Relaxed structures: VPt

In VPt, every Pt atom was replaced by Ni or Cu. Each began in the structure of VPt, and the atoms and the lattice relaxed within its symmetry.

VPt (P4/mmm), relaxed in MS2 (GPAW):
{"group": "P4/mmm", "cell": {"a": 2.67, "c": 3.89}, "sites": [["Pt", "1d", 0.5, 0.5, 0.5], ["V", "1a", 0, 0, 0]]}

VNi (P4/mmm), relaxed in optB86b-vdW (VASP):
{"group": "P4/mmm", "cell": {"a": 2.502, "c": 3.711}, "sites": [["Ni", "1d", 0.5, 0.5, 0.5], ["V", "1a", 0, 0, 0]]}

VCu (P4/mmm), relaxed in r2SCAN (our DFT code) (doubtful):
{"group": "P4/mmm", "cell": {"a": 2.455, "c": 4.064}, "sites": [["Cu", "1d", 0.5, 0.5, 0.5], ["V", "1a", 0, 0, 0]]}

VCu (P4/mmm), relaxed in optB86b-vdW (VASP):
{"group": "P4/mmm", "cell": {"a": 2.459, "c": 4.068}, "sites": [["Cu", "1d", 0.5, 0.5, 0.5], ["V", "1a", 0, 0, 0]]}

VCu (P4/mmm), relaxed in TM (VASP):
{"group": "P4/mmm", "cell": {"a": 2.495, "c": 3.932}, "sites": [["Cu", "1d", 0.5, 0.5, 0.5], ["V", "1a", 0, 0, 0]]}

VCu (P4/mmm), relaxed in MS2 (GPAW) (doubtful: it relaxed to a cell whose proportions differ from the given one's by over 8%):
{"group": "P4/mmm", "cell": {"a": 2.53, "c": 3.847}, "sites": [["Cu", "1d", 0.5, 0.5, 0.5], ["V", "1a", 0, 0, 0]]}

VCu (P4/mmm), held on the lattice of VPt, relaxed in optB86b-vdW (VASP):
{"group": "P4/mmm", "cell": {"a": 2.688, "c": 3.883}, "sites": [["Cu", "1d", 0.5, 0.5, 0.5], ["V", "1a", 0, 0, 0]]}

VCu (P4/mmm), held on the lattice of VPt, relaxed in TM (VASP):
{"group": "P4/mmm", "cell": {"a": 2.677, "c": 3.883}, "sites": [["Cu", "1d", 0.5, 0.5, 0.5], ["V", "1a", 0, 0, 0]]}

VCu (P4/mmm), held on the lattice of VPt, relaxed in MS2 (GPAW):
{"group": "P4/mmm", "cell": {"a": 2.67, "c": 3.89}, "sites": [["Cu", "1d", 0.5, 0.5, 0.5], ["V", "1a", 0, 0, 0]]}

VCu (P4/mmm), held on the lattice of VPt, relaxed in HSE06 (our DFT code):
{"group": "P4/mmm", "cell": {"a": 2.666, "c": 3.89}, "sites": [["Cu", "1d", 0.5, 0.5, 0.5], ["V", "1a", 0, 0, 0]]}
